Relaxed structures: TaW2S4Se2

Sheets with different numbers of layers were taken from layered TaW2S4Se2, stacked as in the bulk. Each sheet stands free in vacuum, and its atoms and in-plane lattice relaxed.

A sheet of TaW2S4Se2 (Cm), 1 layer, relaxed in r2SCAN+D3(BJ):
9
Lattice="3.2789 0 0 -1.6395 8.5176 0 0 0 16.3265" pbc="T T F"
S 0 7.545 6.528
S 0 1.84 6.58
S 1.639 4.762 6.563
W 1.639 0.874 8.067
Ta 0 3.801 8.073
W 1.639 6.652 8.07
S 0 7.552 9.59
Se 0 1.823 9.76
Se 1.639 4.781 9.797

A sheet of TaW2S4Se2 (Cm), 1 layer, relaxed in rVV10:
9
Lattice="3.3212 0 0 -1.6606 8.6241 0 0 0 16.3265" pbc="T T F"
S 1.661 4.82 6.539
S 0 7.639 6.501
S 0 1.865 6.554
W 1.661 0.885 8.064
Ta 0 3.846 8.07
W 1.661 6.736 8.067
S 0 7.646 9.611
Se 0 1.847 9.793
Se 1.661 4.839 9.829

A sheet of TaW2S4Se2 (Cm), 2 layers, relaxed in r2SCAN+D3(BJ):
18
Lattice="3.2751 0 0 -1.6375 8.5097 0 0 0 22.5939" pbc="T T F"
S 0 1.835 6.597
S 1.638 4.762 6.574
S 0 7.538 6.55
W 1.638 0.87 8.093
Ta 0 3.798 8.088
W 1.638 6.646 8.095
S 0 7.543 9.617
Se 0 1.827 9.776
Se 1.638 4.771 9.808
S 1.638 2.779 12.828
S 0 5.686 12.815
S 1.638 8.468 12.774
W 0 1.807 14.309
Ta 1.638 4.728 14.328
W 0 7.577 14.314
S 1.638 8.478 15.835
Se 1.638 2.75 16.008
Se 0 5.712 16.05

A sheet of TaW2S4Se2 (Cm), 2 layers, relaxed in rVV10:
18
Lattice="3.3194 0 0 -1.6597 8.6218 0 0 0 22.5939" pbc="T T F"
S 0 1.864 6.55
S 1.66 4.827 6.527
S 0 7.64 6.501
W 1.66 0.885 8.068
Ta 0 3.85 8.062
W 1.66 6.738 8.071
S 0 7.646 9.618
Se 0 1.855 9.787
Se 1.66 4.836 9.818
S 1.66 2.814 12.824
S 0 5.756 12.813
S 1.66 8.576 12.766
W 0 1.827 14.327
Ta 1.66 4.785 14.35
W 0 7.674 14.332
S 1.66 8.587 15.878
Se 1.66 2.783 16.063
Se 0 5.784 16.105
